Relaxed structures: InAl5P2As4

In InAl5P2As4, one As atom in 8 (site 1 of 4) was replaced by Si, S or Ge. All runs used one cell of 24 atoms, in which the atoms and the lattice relaxed.

InAl5P2As4 (P1), relaxed in r2SCAN:
24
Lattice="-0.0039 -4.0086 6.5859 0.0038 -4.0085 -6.5859 10.4101 2.0045 -0.0061" pbc="T T T"
P 5.923 -2.004 -4.171
As 2.188 -4.008 -4.138
In 4.666 -4.008 -3.297
Al 8.11 -2.005 -3.328
Al 1.109 -2.004 -3.233
As 8.119 -2.004 -0.858
P 1.154 -6.013 -0.834
P 1.154 -2.004 -0.834
As 4.602 -4.008 -0.677
As 4.602 0 -0.677
Al 2.224 -4.008 -0.021
Al 9.306 -4.008 -0.042
Al 2.224 0 -0.022
Al 9.306 0 -0.042
Al 5.82 -6.013 0.058
Al 5.82 -2.004 0.058
As 2.184 -4.008 2.448
As 9.249 -4.01 2.434
P 5.92 -2.004 2.415
As 9.249 -0.001 2.434
In 4.663 -4.008 3.289
Al 8.106 -2.005 3.258
Al 1.105 -2.004 3.353
As 8.115 -2.004 5.728

InAl5P2As4 (P1), relaxed in PBEsol:
24
Lattice="-0.0036 -4.0046 6.572 0.0033 -4.0045 -6.5719 10.3903 2.0026 -0.0055" pbc="T T T"
P 5.906 -2.002 -4.158
As 2.187 -4.004 -4.128
In 4.658 -4.004 -3.29
Al 8.092 -2.003 -3.322
Al 1.108 -2.002 -3.222
As 8.104 -2.002 -0.855
P 1.154 -6.006 -0.83
P 1.154 -2.002 -0.83
As 4.592 -4.004 -0.677
As 4.592 0 -0.677
Al 2.217 -4.004 -0.023
Al 9.291 -4.004 -0.045
Al 2.217 0 -0.023
Al 9.291 0 -0.045
Al 5.809 -6.006 0.058
Al 5.809 -2.002 0.058
As 2.183 -4.004 2.444
As 9.232 -4.006 2.428
P 5.902 -2.002 2.414
As 9.232 -0.001 2.427
Al 8.089 -2.003 3.25
In 4.655 -4.004 3.282
Al 1.105 -2.002 3.35
As 8.1 -2.002 5.717

InAl5P2As4 (P1), relaxed in r2SCAN+D3(BJ):
24
Lattice="-0.0037 -3.9904 6.5573 0.0036 -3.9904 -6.5572 10.3628 1.9954 -0.0058" pbc="T T T"
P 5.896 -1.995 -4.153
As 2.177 -3.99 -4.121
In 4.644 -3.99 -3.281
Al 8.074 -1.996 -3.313
Al 1.104 -1.995 -3.218
As 8.082 -1.995 -0.854
P 1.149 -5.985 -0.831
P 1.149 -1.995 -0.831
As 4.581 -3.99 -0.673
As 4.581 0 -0.673
Al 2.213 -3.99 -0.022
Al 9.264 -3.99 -0.042
Al 2.213 0 -0.022
Al 9.264 0 -0.042
Al 5.794 -5.985 0.057
Al 5.794 -1.995 0.057
As 2.173 -3.99 2.436
As 9.207 -3.991 2.423
P 5.893 -1.995 2.405
As 9.207 -0.001 2.423
Al 8.07 -1.996 3.245
In 4.64 -3.99 3.276
Al 1.101 -1.995 3.339
As 8.078 -1.995 5.703

Si substituting for As (site 1 of 4) in InAl5P2As4 (P1), 1 in 8, relaxed in r2SCAN:
24
Lattice="-0.0065 -3.9711 6.6433 0.0064 -3.971 -6.6433 10.4345 1.9856 -0.0104" pbc="T T T"
As 2.205 -3.985 -4.186
P 5.942 -1.982 -4.218
In 4.674 -3.969 -3.314
Al 1.124 -1.985 -3.278
Al 8.118 -2.03 -3.331
P 1.161 -1.984 -0.885
As 8.122 -1.979 -0.875
P 1.16 -5.955 -0.82
As 4.608 -3.971 -0.688
As 4.607 0 -0.687
Al 9.325 -3.971 -0.052
Al 2.228 -3.957 -0.021
Al 2.227 -0.011 -0.019
Al 9.351 0 -0.033
Al 5.841 -5.956 0.063
Al 5.841 -1.985 0.064
As 9.271 -3.972 2.437
P 5.93 -1.99 2.427
Si 9.316 -0.004 2.401
As 2.192 -3.953 2.455
In 4.661 -3.974 3.336
Al 8.106 -1.946 3.311
Al 1.086 -1.983 3.424
As 8.115 -1.992 5.768

Si substituting for As (site 1 of 4) in InAl5P2As4 (P1), 1 in 8, relaxed in PBEsol:
24
Lattice="-0.0059 -3.962 6.6316 0.0059 -3.9617 -6.6315 10.4108 1.9809 -0.0095" pbc="T T T"
As 2.203 -3.98 -4.177
P 5.926 -1.977 -4.207
In 4.665 -3.96 -3.309
Al 1.122 -1.98 -3.275
Al 8.102 -2.031 -3.328
P 1.159 -1.979 -0.888
As 8.103 -1.973 -0.874
P 1.158 -5.941 -0.811
As 4.595 -3.962 -0.691
As 4.594 0 -0.688
Al 9.305 -3.962 -0.051
Al 2.219 -3.945 -0.021
Al 2.218 -0.013 -0.019
Al 9.335 0 -0.036
Al 5.828 -5.943 0.065
Al 5.828 -1.981 0.067
As 9.247 -3.963 2.433
P 5.913 -1.987 2.427
Si 9.298 -0.006 2.393
As 2.19 -3.938 2.452
In 4.65 -3.966 3.331
Al 8.089 -1.938 3.303
Al 1.08 -1.977 3.429
As 8.097 -1.989 5.757

Si substituting for As (site 1 of 4) in InAl5P2As4 (P1), 1 in 8, relaxed in r2SCAN+D3(BJ):
24
Lattice="-0.0063 -3.9518 6.6158 0.006 -3.9519 -6.6159 10.387 1.9762 -0.0098" pbc="T T T"
As 2.194 -3.966 -4.169
P 5.916 -1.973 -4.201
In 4.652 -3.95 -3.298
Al 1.119 -1.975 -3.266
Al 8.083 -2.022 -3.316
P 1.156 -1.974 -0.884
As 8.084 -1.969 -0.871
P 1.155 -5.926 -0.815
As 4.586 -3.952 -0.685
As 4.585 0 -0.683
Al 9.282 -3.951 -0.051
Al 2.217 -3.937 -0.021
Al 2.216 -0.011 -0.018
Al 9.309 0.001 -0.035
Al 5.815 -5.928 0.063
Al 5.815 -1.975 0.064
As 9.228 -3.954 2.427
As 2.182 -3.932 2.444
P 5.904 -1.981 2.417
Si 9.275 -0.005 2.389
In 4.639 -3.956 3.324
Al 8.07 -1.936 3.298
Al 1.081 -1.972 3.413
As 8.078 -1.982 5.743

S substituting for As (site 1 of 4) in InAl5P2As4 (P1), 1 in 8, relaxed in r2SCAN:
24
Lattice="-0.0245 -4.0272 6.5468 -0.0125 -4.0204 -6.5426 10.363 2.06 -0.0106" pbc="T T T"
As 2.107 -4.026 -4.123
P 5.894 -2 -4.137
In 4.596 -3.989 -3.266
Al 8.069 -1.944 -3.31
Al 1.093 -2.01 -3.183
P 1.117 -6.035 -0.862
P 1.148 -2.01 -0.79
As 8.082 -1.976 -0.841
As 4.589 0.03 -0.674
As 4.563 -3.999 -0.649
Al 9.261 0.038 -0.062
Al 2.182 -4.04 -0.029
Al 9.257 -3.98 -0.039
Al 2.215 0.012 -0.042
Al 5.758 -6.017 0.063
Al 5.774 -1.982 0.051
As 2.108 -4.039 2.426
As 9.19 -3.982 2.418
P 5.901 -1.952 2.397
S 9.189 0.042 2.42
In 4.63 -3.973 3.25
Al 8.068 -1.987 3.242
Al 1.076 -2.019 3.3
As 8.079 -1.965 5.71

S substituting for As (site 1 of 4) in InAl5P2As4 (P1), 1 in 8, relaxed in PBEsol:
24
Lattice="-0.0247 -4.0258 6.5278 -0.0141 -4.0195 -6.5239 10.3374 2.0618 -0.0093" pbc="T T T"
As 2.099 -4.02 -4.112
P 5.867 -2.002 -4.12
In 4.578 -3.989 -3.257
Al 8.048 -1.946 -3.304
Al 1.09 -2.009 -3.159
P 1.118 -6.034 -0.865
P 1.151 -2.01 -0.775
As 8.064 -1.976 -0.837
As 4.579 0.031 -0.678
As 4.55 -3.998 -0.647
Al 9.238 0.04 -0.057
Al 2.173 -4.044 -0.032
Al 9.239 -3.977 -0.038
Al 5.759 -1.982 0.046
Al 2.209 0.016 -0.048
Al 5.742 -6.015 0.061
As 2.109 -4.042 2.423
As 9.166 -3.976 2.413
P 5.878 -1.947 2.392
S 9.16 0.043 2.413
In 4.624 -3.968 3.236
Al 8.048 -1.977 3.232
Al 1.07 -2.018 3.284
As 8.062 -1.959 5.699

S substituting for As (site 1 of 4) in InAl5P2As4 (P1), 1 in 8, relaxed in r2SCAN+D3(BJ):
24
Lattice="-0.0249 -4.01 6.5162 -0.0134 -4.0031 -6.512 10.3123 2.0531 -0.0102" pbc="T T T"
As 2.092 -4.009 -4.106
P 5.863 -1.991 -4.117
In 4.568 -3.97 -3.25
Al 8.03 -1.935 -3.294
Al 1.087 -2.002 -3.164
P 1.112 -6.009 -0.86
P 1.144 -2.001 -0.782
As 8.044 -1.966 -0.837
As 4.566 0.031 -0.672
As 4.54 -3.981 -0.644
Al 9.214 0.039 -0.058
Al 2.171 -4.024 -0.03
Al 9.211 -3.962 -0.037
Al 5.746 -1.973 0.049
Al 2.205 0.013 -0.044
Al 5.729 -5.99 0.061
As 2.097 -4.023 2.414
As 9.144 -3.963 2.407
P 5.872 -1.941 2.385
S 9.142 0.042 2.408
In 4.607 -3.953 3.234
Al 8.03 -1.975 3.228
Al 1.069 -2.011 3.283
As 8.041 -1.955 5.685

Ge substituting for As (site 1 of 4) in InAl5P2As4 (P1), 1 in 8, relaxed in r2SCAN:
24
Lattice="-0.0067 -3.9735 6.6472 0.0065 -3.9734 -6.6472 10.4425 1.9869 -0.0105" pbc="T T T"
As 2.211 -3.986 -4.186
P 5.945 -1.983 -4.22
In 4.68 -3.971 -3.313
Al 1.127 -1.986 -3.282
Al 8.117 -2.022 -3.33
P 1.164 -1.985 -0.889
As 8.124 -1.982 -0.875
P 1.163 -5.959 -0.815
As 4.612 -3.973 -0.687
As 4.611 0 -0.687
Al 9.331 -3.973 -0.055
Al 9.357 0.001 -0.054
Al 2.23 -3.958 -0.02
Al 2.23 -0.012 -0.017
Al 5.843 -5.961 0.065
Al 5.843 -1.986 0.067
As 9.278 -3.975 2.438
P 5.93 -1.992 2.43
Ge 9.327 -0.005 2.394
As 2.195 -3.955 2.458
In 4.663 -3.978 3.338
Al 8.103 -1.958 3.315
Al 1.103 -1.983 3.433
As 8.117 -1.991 5.771

Ge substituting for As (site 1 of 4) in InAl5P2As4 (P1), 1 in 8, relaxed in PBEsol:
24
Lattice="-0.0059 -3.9642 6.6376 0.0058 -3.9639 -6.6375 10.4219 1.9821 -0.0094" pbc="T T T"
As 2.211 -3.982 -4.178
P 5.929 -1.978 -4.21
In 4.673 -3.961 -3.308
Al 1.126 -1.982 -3.281
Al 8.102 -2.023 -3.327
P 1.163 -1.98 -0.894
As 8.107 -1.977 -0.874
P 1.161 -5.944 -0.805
As 4.6 -3.964 -0.689
As 4.598 0 -0.688
Al 9.314 -3.964 -0.053
Al 9.344 0 -0.061
Al 2.223 -3.945 -0.02
Al 2.222 -0.015 -0.016
Al 5.83 -5.947 0.067
Al 5.83 -1.981 0.07
As 9.258 -3.966 2.436
P 5.914 -1.989 2.431
Ge 9.316 -0.006 2.384
As 2.194 -3.939 2.455
In 4.654 -3.97 3.334
Al 8.088 -1.948 3.309
Al 1.1 -1.977 3.442
As 8.101 -1.987 5.762

Ge substituting for As (site 1 of 4) in InAl5P2As4 (P1), 1 in 8, relaxed in r2SCAN+D3(BJ):
24
Lattice="-0.0067 -3.9537 6.6193 0.0059 -3.9539 -6.6195 10.3948 1.9779 -0.01" pbc="T T T"
As 2.2 -3.965 -4.17
P 5.918 -1.974 -4.202
In 4.657 -3.952 -3.297
Al 1.121 -1.975 -3.269
Al 8.081 -2.015 -3.315
P 1.159 -1.974 -0.887
As 8.087 -1.971 -0.872
P 1.157 -5.928 -0.811
As 4.589 -3.953 -0.683
As 4.588 0 -0.683
Al 9.288 -3.953 -0.053
Al 9.315 0.002 -0.055
Al 2.22 -3.937 -0.019
Al 2.219 -0.011 -0.016
Al 5.816 -5.931 0.064
Al 5.817 -1.976 0.066
As 9.235 -3.957 2.428
As 2.185 -3.932 2.447
P 5.903 -1.983 2.42
Ge 9.286 -0.007 2.381
In 4.64 -3.959 3.326
Al 8.067 -1.948 3.301
Al 1.097 -1.971 3.421
As 8.081 -1.98 5.746
